Relaxed structures: AgGaO2

Films of AgGaO2 with (110) faces were cut to different thicknesses. Each has the bulk's composition, and bare surfaces. Indices refer to the conventional cell of the ordered crystal (I-42d). The in-plane lattice was held at the bulk's, and all atoms relaxed.

AgGaO2 (I-42d), relaxed in PBEsol (VASP):
{"group": "I-42d", "cell": {"a": 5.056, "c": 8.379}, "sites": [["Ag", "4a", 0, 0, 0], ["Ga", "4b", 0, 0, 0.5], ["O", "8d", 0.1688, 0.25, 0.625]]}

The (110) surface of AgGaO2 (I-42d), 3.6 Å film, relaxed in PBEsol (VASP):
8
Lattice="5.5078 0 0 -0.8662 5.4393 0 0 0 15.3682" pbc="T T F"
O 3.772 1.214 6.739
Ag 4.676 3.06 6.713
O 0.073 4.905 6.739
Ga 2.356 0.34 7.628
Ga 5.109 0.34 7.74
O 1.018 1.214 8.63
O 2.827 4.905 8.63
Ag 1.922 3.06 8.655

The (110) surface of AgGaO2 (I-42d), 5.4 Å film, relaxed in PBEsol (VASP):
12
Lattice="5.5078 0 0 -0.8662 5.4393 0 0 0 17.1558" pbc="T T F"
O 3.113 1.791 6.354
Ag 4.738 3.027 6.74
Ga 2.727 0.271 7.144
O 0.248 4.891 7.101
O 2.997 4.813 8.243
Ag 2.452 2.608 8.578
Ga -0.792 5.376 8.578
O 0.36 1.722 8.913
Ga 4.803 2.703 10.012
O -0.149 4.425 10.055
Ag 2.397 0.284 10.416
O 3.362 2.083 10.802

The (110) surface of AgGaO2 (I-42d), 7.2 Å film, relaxed in PBEsol (VASP):
16
Lattice="5.5078 0 0 -0.8662 5.4393 0 0 0 18.9434" pbc="T T F"
O 3.166 1.702 6.272
Ag 4.74 2.984 6.771
O 0.202 4.877 7.139
Ga 2.685 0.262 7.159
Ag 2.258 2.661 8.29
O 2.9 4.88 8.388
Ga -0.833 5.367 8.623
O 0.261 1.743 8.847
O -0.172 4.463 10.097
Ga -0.4 2.648 10.321
O 3.333 2.161 10.555
Ag 1.825 5.38 10.653
O 0.635 2.157 11.805
Ga 2.252 2.982 11.785
Ag 5.173 0.265 12.173
O 2.733 4.422 12.671
